Relaxed structures: MoN

In MoN, every Mo atom was replaced by V or Ta. Each began in the structure of MoN, and the atoms and the lattice relaxed within its symmetry.

VN (P63/mmc), held on the lattice of MoN, relaxed in PBE (Quantum ESPRESSO):
{"group": "P6_3/mmc", "cell": {"a": 2.858, "c": 5.678}, "sites": [["N", "2d", "1/3", "2/3", 0.75], ["V", "2a", 0, 0, 0]]}
